Relaxed structures: TiSi2

Biaxial strain was applied to TiSi2 in the (001) plane. Positive strain is tensile. The atoms and the rest of the lattice relaxed, so that the only stress is the imposed one.

TiSi2 (Fddd), -1% biaxial strain in the (001) plane, relaxed in PBE (VASP):
{"group": "Fddd", "origin": 2, "cell": {"a": 4.758, "b": 8.185, "c": 8.578}, "sites": [["Si", "16f", 0.125, 0.288, 0.125], ["Ti", "8b", 0.125, 0.125, 0.625]]}

TiSi2 (Fddd), +2% biaxial strain in the (001) plane, relaxed in PBE (VASP):
{"group": "Fddd", "origin": 2, "cell": {"a": 4.902, "b": 8.433, "c": 8.517}, "sites": [["Si", "16f", 0.125, 0.2885, 0.125], ["Ti", "8b", 0.125, 0.125, 0.625]]}

TiSi2 (Fddd), +2% biaxial strain in the (001) plane, other dimensions held, relaxed in PBE (VASP):
{"group": "Fddd", "origin": 2, "cell": {"a": 4.902, "b": 8.433, "c": 8.557}, "sites": [["Si", "16f", 0.125, 0.2884, 0.125], ["Ti", "8b", 0.125, 0.125, 0.625]]}
